Relaxed structures: GaAlNP

In GaAlNP, one P atom in 9 was replaced by Si or S. All runs used one cell of 36 atoms, in which the atoms and the lattice relaxed.

Si substituting for P in GaAlNP (P3m1), 1 in 9, relaxed in PBEsol (VASP):
{"group": "R3m", "cell": {"a": 10.324, "c": 17.574}, "sites": [["Al", "3a", 0, 0, 0.1528], ["Al", "3a", 0, 0, 0.4856], ["Al", "3a", 0, 0, 0.8162], ["Al", "18c", 0.0015, 0.334, 0.4865], ["Ga", "9b", 0.2192, 0.1096, 0.0179], ["Ga", "9b", 0.2216, 0.4431, 0.3462], ["Ga", "9b", 0.2218, 0.4437, 0.0139], ["N", "9b", 0.221, 0.4419, 0.7965], ["N", "9b", 0.2212, 0.4424, 0.4582], ["N", "9b", 0.222, 0.444, 0.1269], ["P", "3a", 0, 0, 0.2893], ["P", "3a", 0, 0, 0.6217], ["P", "18c", 0.0031, 0.3351, 0.6223], ["Si", "3a", 0, 0, 0.9527]]}

S substituting for P in GaAlNP (P3m1), 1 in 9, relaxed in PBEsol (VASP):
{"group": "R3m", "cell": {"a": 10.358, "c": 17.488}, "sites": [["Al", "3a", 0, 0, 0.1538], ["Al", "3a", 0, 0, 0.4873], ["Al", "3a", 0, 0, 0.8158], ["Al", "18c", 0.0008, 0.3336, 0.1527], ["Ga", "9b", 0.2194, 0.4387, 0.6808], ["Ga", "9b", 0.2205, 0.1103, 0.3487], ["Ga", "9b", 0.2221, 0.4441, 0.3476], ["N", "9b", 0.2202, 0.1101, 0.126], ["N", "9b", 0.2213, 0.1107, 0.7946], ["N", "9b", 0.2218, 0.1109, 0.4613], ["P", "3a", 0, 0, 0.2892], ["P", "3a", 0, 0, 0.6234], ["P", "18c", 0.0024, 0.3343, 0.9556], ["S", "3a", 0, 0, 0.954]]}
